Crystal record: LiNi2 (Fd-3m)

LiNi2 was modelled from LiPt2 (Fd-3m) by replacing Pt by Ni.

PBEsol: plane-wave DFT (VASP), gave the structure
SevenNet-0: machine-learned potential, relaxed for itself
LDA: plane-wave DFT (GPAW), relaxed for itself

Computing times, on virtual CPUs of a shared AMD EPYC server
Method | k-points | One run
PBEsol (VASP) | 9×9×9 | not given
LDA (GPAW) | 9×9×9 | 75 s on 2 CPUs
OFR2 (VASP) | 9×9×9 | not given
SevenNet-0 | n/a | under 1 s on 1 CPU
PBEsol+DMFT (w2dynamics) | 16×16×16 | not given
One run is the wall time to compute the 6-atom cell from scratch, at fixed geometry with those k-points, plus any analysis of its bands, orbitals and charges, which differs between methods. DMFT's k-points and times are for primitive cells, which can have fewer atoms, and one run covers its bands and all the iterations of its loop.

The properties listed below are for a state with no moment on Ni. The density of states is a broadened average over interpolated bands, and can be 20% or more from the value at the Fermi level itself.

The crystal is cubic, Fd-3m (No. 227, origin choice 1), with a = 6.573 Å. Its sites are Li 8b (0, 0, 1/2); Ni 16c (0.125, 0.125, 0.125).

At 0 K, PBEsol finds no imaginary vibration at the zone centre.

Property | PBEsol | SevenNet-0 | LDA
Formation energy (eV/atom) | 0.012 | −0.036 | −0.006
Volume per atom (Å³) | 11.83 | 11.92 | 11.42
Bulk modulus (GPa) | 119 | 149 | n/a
Density of states at E_F (states/eV per atom) | 0.81 | n/a | 0.74
Shear modulus (GPa) | 69 | 49 | n/a
Debye temperature from elasticity (K) | 499 | 427 | n/a
Highest phonon at Γ (cm⁻¹) | 407 | 368 | n/a

It has no band gap in PBEsol, and the states at the Fermi level are mainly Ni d. The hybrid HSE06 in the program VASP has no result, as it failed a test of convergence. Dynamical mean-field theory (PBEsol+DMFT in w2dynamics; U = 8.5 eV and J = 0.93 eV on Ni d) describes the paramagnet at 600 K. Such results depend on U and J. The paramagnet is a Fermi liquid. It has a mass enhancement of 2.1 and no large unscreened d moment.